Relaxed structures: Ag2SnS2Te

In Ag2SnS2Te, every Sn atom was replaced by Ti or Ge. Each began in the structure of Ag2SnS2Te, and the atoms and the lattice relaxed within its symmetry.

Ag2TiS2Te (Cmc21), relaxed in PBEsol (VASP):
{"group": "Cmc2_1", "cell": {"a": 11.571, "b": 7.181, "c": 6.976}, "sites": [["Ag", "8b", 0.1865, 0.1518, 0.4919], ["S", "8b", 0.158, 0.1615, 0.1419], ["Te", "4a", 0, 0.3287, 0.6753], ["Ti", "4a", 0, 0.3176, 0.056]]}

Ag2TiS2Te (Cmc21), relaxed in r2SCAN (VASP):
{"group": "Cmc2_1", "cell": {"a": 11.855, "b": 7.267, "c": 7.064}, "sites": [["Ag", "8b", 0.1846, 0.1488, 0.4941], ["S", "8b", 0.1563, 0.1685, 0.1412], ["Te", "4a", 0, 0.333, 0.6746], ["Ti", "4a", 0, 0.3166, 0.0537]]}

Ag2GeS2Te (Cmc21), held on the lattice of Ag2SnS2Te, relaxed in HSE06 (VASP):
{"group": "Cmc2_1", "cell": {"a": 12.512, "b": 7.427, "c": 7.111}, "sites": [["Ag", "8b", 0.1756, 0.1529, 0.4996], ["Ge", "4a", 0, 0.3156, 0.058], ["S", "8b", 0.1517, 0.1806, 0.1321], ["Te", "4a", 0, 0.3452, 0.6776]]}

Ag2GeS2Te (Cmc21), held on the lattice of Ag2SnS2Te, relaxed in PBEsol (VASP):
{"group": "Cmc2_1", "cell": {"a": 12.286, "b": 7.292, "c": 7.016}, "sites": [["Ag", "8b", 0.1774, 0.1549, 0.4997], ["Ge", "4a", 0, 0.3102, 0.0574], ["S", "8b", 0.1569, 0.173, 0.1357], ["Te", "4a", 0, 0.3386, 0.6707]]}

Ag2GeS2Te (Cmc21), held on the lattice of Ag2SnS2Te, relaxed in r2SCAN (VASP):
{"group": "Cmc2_1", "cell": {"a": 12.443, "b": 7.381, "c": 7.112}, "sites": [["Ag", "8b", 0.1774, 0.1532, 0.4989], ["Ge", "4a", 0, 0.3144, 0.0578], ["S", "8b", 0.1533, 0.1778, 0.134], ["Te", "4a", 0, 0.3412, 0.6755]]}
